Trigonal Pb2ZrRuO6 from first principles

This crystal was modelled from Pb2ZrTiO6 (P4/mmm; itself made from PbTiO3 by substitution) by replacing Ti by Sn, then relaxing it anew from a structure of space group R3m, then replacing Sn by Ru.

Method
We optimised the atoms and lattice with plane-wave PBE in VASP, keeping the symmetry. For comparison we relaxed it with the machine-learned potential SevenNet-0.

Computing times, on virtual CPUs of a shared server
Method | k-points | One run
PBE (VASP) | 6×6×6 | 3.1 min on 2 CPUs
LAK (VASP) | 6×6×6 | 6.6 min on 6 CPUs
SevenNet-0 | n/a | under 1 s on 1 CPU
One run is the wall time to compute the 10-atom cell from scratch, at fixed geometry with those k-points, plus any analysis of its bands, orbitals and charges, which differs between methods.

The density of states is a broadened average over interpolated bands, and can be 20% or more from the value at the Fermi level itself. PBE often misses the gap of magnetic compounds like this one. The spins were started parallel, and another order may lie lower.

Structure
data_Pb2ZrRuO6
_symmetry_space_group_name_H-M 'R3m'
_symmetry_Int_Tables_number 160
_cell_length_a 5.764
_cell_length_b 5.764
_cell_length_c 14.281
_cell_angle_alpha 90
_cell_angle_beta 90
_cell_angle_gamma 120
loop_
_atom_site_label
_atom_site_fract_x
_atom_site_fract_y
_atom_site_fract_z
O1 0.1673 0.3346 0.0848
O2 0.0136 0.5068 0.2466
Ru1 0 0 0.4954
Zr1 0 0 0.9923
Pb1 0 0 0.2239
Pb2 0 0 0.7266

Properties
Property | Method and value
Formation energy (eV/atom) | PBE gives −1.736, SevenNet-0 gives −1.699
Spin moment per atom (μB) | PBE gives 0.20
Volume per atom (Å³) | PBE gives 13.70, SevenNet-0 gives 13.92
Density of states at E_F (states/eV per atom) | PBE gives 0.30

It has no band gap in PBE, and the states at the Fermi level are mainly Ru d and O p.

Stability
At 0 K, SevenNet-0 finds it unstable, with imaginary vibration at the zone centre (down to 105i cm⁻¹).